Relaxed structures: HfNi2Al

Films of HfNi2Al with (110) faces were cut to different thicknesses. Each has the bulk's composition, and bare surfaces. The in-plane lattice was held at the bulk's, and all atoms relaxed.

HfNi2Al (Fm-3m), relaxed in PBEsol:
{"group": "Fm-3m", "cell": {"a": 6.023}, "sites": [["Al", "4b", 0, 0, 0.5], ["Hf", "4a", 0, 0, 0], ["Ni", "8c", 0.25, 0.25, 0.25]]}

The (110) surface of HfNi2Al (Fm-3m), 4.3 Å film, relaxed in PBEsol:
8
Lattice="4.2586 0 0 0 6.0226 0 0 0 15.1268" pbc="T T F"
Hf 2.129 3.011 6.375
Al 2.129 0 6.608
Ni 0 1.361 6.701
Ni 0 4.662 6.701
Ni 2.129 1.651 8.426
Ni 2.129 4.372 8.426
Al 0 3.011 8.519
Hf 0 0 8.751

The (110) surface of HfNi2Al (Fm-3m), 6.4 Å film, relaxed in PBEsol:
12
Lattice="4.2586 0 0 0 6.0226 0 0 0 17.2537" pbc="T T F"
Hf 2.129 3.011 6.434
Al 2.129 0 6.561
Ni 0 1.466 6.64
Ni 0 4.557 6.64
Hf 0 0 8.627
Ni 2.129 1.657 8.627
Al 0 3.011 8.627
Ni 2.129 4.366 8.627
Ni 0 1.466 10.614
Ni 0 4.557 10.614
Al 2.129 0 10.693
Hf 2.129 3.011 10.82

The (110) surface of HfNi2Al (Fm-3m), 8.5 Å film, relaxed in PBEsol:
16
Lattice="4.2586 0 0 0 6.0226 0 0 0 19.3805" pbc="T T F"
Hf 2.129 3.011 6.366
Al 2.129 0 6.531
Ni 0 1.432 6.647
Ni 0 4.591 6.647
Ni 2.129 1.613 8.497
Ni 2.129 4.409 8.497
Al 0 3.011 8.578
Hf 0 0 8.688
Hf 2.129 3.011 10.692
Al 2.129 0 10.802
Ni 0 1.398 10.883
Ni 0 4.625 10.883
Ni 2.129 1.58 12.733
Ni 2.129 4.443 12.733
Al 0 3.011 12.849
Hf 0 0 13.015

The (110) surface of HfNi2Al (Fm-3m), 10.6 Å film, relaxed in PBEsol:
20
Lattice="4.2586 0 0 0 6.0226 0 0 0 21.5074" pbc="T T F"
Hf 2.129 3.011 6.382
Al 2.129 0 6.529
Ni 0 1.438 6.631
Ni 0 4.585 6.631
Ni 2.129 1.618 8.533
Ni 2.129 4.405 8.533
Al 0 3.011 8.575
Hf 0 0 8.656
Al 2.129 0 10.754
Ni 0 1.512 10.754
Hf 2.129 3.011 10.754
Ni 0 4.51 10.754
Hf 0 0 12.851
Al 0 3.011 12.933
Ni 2.129 1.618 12.975
Ni 2.129 4.405 12.975
Ni 0 1.438 14.877
Ni 0 4.585 14.877
Al 2.129 0 14.978
Hf 2.129 3.011 15.125
